Relaxed structures: Co7Pd3Ni2

In Co7Pd3Ni2, one Pd atom in 9 (next to 6 Co, 2 Ni and 4 Pd) was replaced by Cu or Cd. All runs used one cell of 36 atoms, in which the atoms and the lattice relaxed.

Co7Pd3Ni2 (Amm2), spin-polarized, relaxed in PBEsol:
{"group": "Amm2", "cell": {"a": 8.17, "b": 2.576, "c": 13.207}, "sites": [["Co", "2a", 0, 0, 0.2275], ["Co", "2b", 0.5, 0, 0.2222], ["Co", "2b", 0.5, 0, 0.5625], ["Co", "4c", 0.2505, 0, 0.7716], ["Co", "4c", 0.2604, 0, 0.1176], ["Ni", "2a", 0, 0, 0.8821], ["Ni", "2b", 0.5, 0, 0.8818], ["Pd", "2a", 0, 0, 0.562], ["Pd", "4c", 0.2558, 0, 0.4418]]}

Co7Pd3Ni2 (Amm2), spin-polarized, relaxed in r2SCAN:
{"group": "Amm2", "cell": {"a": 8.252, "b": 2.623, "c": 13.146}, "sites": [["Co", "2a", 0, 0, 0.2314], ["Co", "2b", 0.5, 0, 0.2243], ["Co", "2b", 0.5, 0, 0.5631], ["Co", "4c", 0.2501, 0, 0.7682], ["Co", "4c", 0.2621, 0, 0.1162], ["Ni", "2a", 0, 0, 0.8848], ["Ni", "2b", 0.5, 0, 0.8857], ["Pd", "2a", 0, 0, 0.5635], ["Pd", "4c", 0.2551, 0, 0.4392]]}

Cu substituting for Pd (next to 6 Co, 2 Ni and 4 Pd) in Co7Pd3Ni2 (Amm2), 1 in 9, spin-polarized, relaxed in PBEsol:
{"group": "Amm2", "cell": {"a": 8.156, "b": 7.683, "c": 13.195}, "sites": [["Co", "2a", 0, 0, 0.774], ["Co", "2b", 0.5, 0, 0.4383], ["Co", "2b", 0.5, 0, 0.7779], ["Co", "4c", 0.2507, 0, 0.228], ["Co", "4c", 0.2593, 0, 0.8826], ["Co", "4d", 0, 0.1639, 0.2739], ["Co", "4e", 0.5, 0.1669, 0.9371], ["Co", "4e", 0.5, 0.1671, 0.2777], ["Co", "8f", 0.25, 0.1665, 0.7283], ["Co", "8f", 0.2594, 0.1649, 0.3823], ["Cu", "2a", 0, 0, 0.4383], ["Ni", "2a", 0, 0, 0.1179], ["Ni", "2b", 0.5, 0, 0.1184], ["Ni", "4d", 0, 0.1685, 0.6191], ["Ni", "4e", 0.5, 0.1627, 0.6173], ["Pd", "4c", 0.2493, 0, 0.5555], ["Pd", "4d", 0, 0.172, 0.9392], ["Pd", "8f", 0.2567, 0.1669, 0.058]]}

Cu substituting for Pd (next to 6 Co, 2 Ni and 4 Pd) in Co7Pd3Ni2 (Amm2), 1 in 9, spin-polarized, relaxed in r2SCAN:
{"group": "Amm2", "cell": {"a": 8.221, "b": 7.79, "c": 13.215}, "sites": [["Co", "2a", 0, 0, 0.7731], ["Co", "2b", 0.5, 0, 0.4367], ["Co", "2b", 0.5, 0, 0.7764], ["Co", "4c", 0.2522, 0, 0.2292], ["Co", "4c", 0.2597, 0, 0.8829], ["Co", "4d", 0, 0.1624, 0.274], ["Co", "4e", 0.5, 0.1673, 0.9356], ["Co", "4e", 0.5, 0.1678, 0.2758], ["Co", "8f", 0.2501, 0.1661, 0.7295], ["Co", "8f", 0.2592, 0.1647, 0.3825], ["Cu", "2a", 0, 0, 0.44], ["Ni", "2a", 0, 0, 0.1176], ["Ni", "2b", 0.5, 0, 0.1155], ["Ni", "4d", 0, 0.1689, 0.6188], ["Ni", "4e", 0.5, 0.1621, 0.6144], ["Pd", "4c", 0.2487, 0, 0.5568], ["Pd", "4d", 0, 0.172, 0.9397], ["Pd", "8f", 0.2567, 0.167, 0.0596]]}

Cd substituting for Pd (next to 6 Co, 2 Ni and 4 Pd) in Co7Pd3Ni2 (Amm2), 1 in 9, spin-polarized, relaxed in PBEsol:
{"group": "Amm2", "cell": {"a": 8.208, "b": 7.737, "c": 13.235}, "sites": [["Cd", "2a", 0, 0, 0.4407], ["Co", "2a", 0, 0, 0.772], ["Co", "2b", 0.5, 0, 0.4384], ["Co", "2b", 0.5, 0, 0.7778], ["Co", "4c", 0.2501, 0, 0.2289], ["Co", "4c", 0.2603, 0, 0.8822], ["Co", "4d", 0, 0.1677, 0.2693], ["Co", "4e", 0.5, 0.1648, 0.9385], ["Co", "4e", 0.5, 0.1666, 0.2773], ["Co", "8f", 0.2502, 0.1674, 0.7286], ["Co", "8f", 0.2667, 0.1693, 0.3821], ["Ni", "2a", 0, 0, 0.1168], ["Ni", "2b", 0.5, 0, 0.1181], ["Ni", "4d", 0, 0.1689, 0.6194], ["Ni", "4e", 0.5, 0.1687, 0.6189], ["Pd", "4c", 0.2581, 0, 0.5596], ["Pd", "4d", 0, 0.1662, 0.9371], ["Pd", "8f", 0.2554, 0.1668, 0.0578]]}

Cd substituting for Pd (next to 6 Co, 2 Ni and 4 Pd) in Co7Pd3Ni2 (Amm2), 1 in 9, spin-polarized, relaxed in r2SCAN:
{"group": "Amm2", "cell": {"a": 8.286, "b": 7.985, "c": 13.101}, "sites": [["Cd", "2a", 0, 0, 0.4259], ["Co", "2a", 0, 0, 0.7708], ["Co", "2b", 0.5, 0, 0.4316], ["Co", "2b", 0.5, 0, 0.7775], ["Co", "4c", 0.2493, 0, 0.2416], ["Co", "4c", 0.2587, 0, 0.8873], ["Co", "4d", 0, 0.1803, 0.2578], ["Co", "4e", 0.5, 0.1606, 0.9415], ["Co", "4e", 0.5, 0.1742, 0.2715], ["Co", "8f", 0.2517, 0.1585, 0.7313], ["Co", "8f", 0.2734, 0.1829, 0.3854], ["Ni", "2a", 0, 0, 0.1143], ["Ni", "2b", 0.5, 0, 0.1152], ["Ni", "4d", 0, 0.1571, 0.612], ["Ni", "4e", 0.5, 0.1631, 0.6119], ["Pd", "4c", 0.2563, 0, 0.555], ["Pd", "4d", 0, 0.1678, 0.9376], ["Pd", "8f", 0.2536, 0.1663, 0.0664]]}
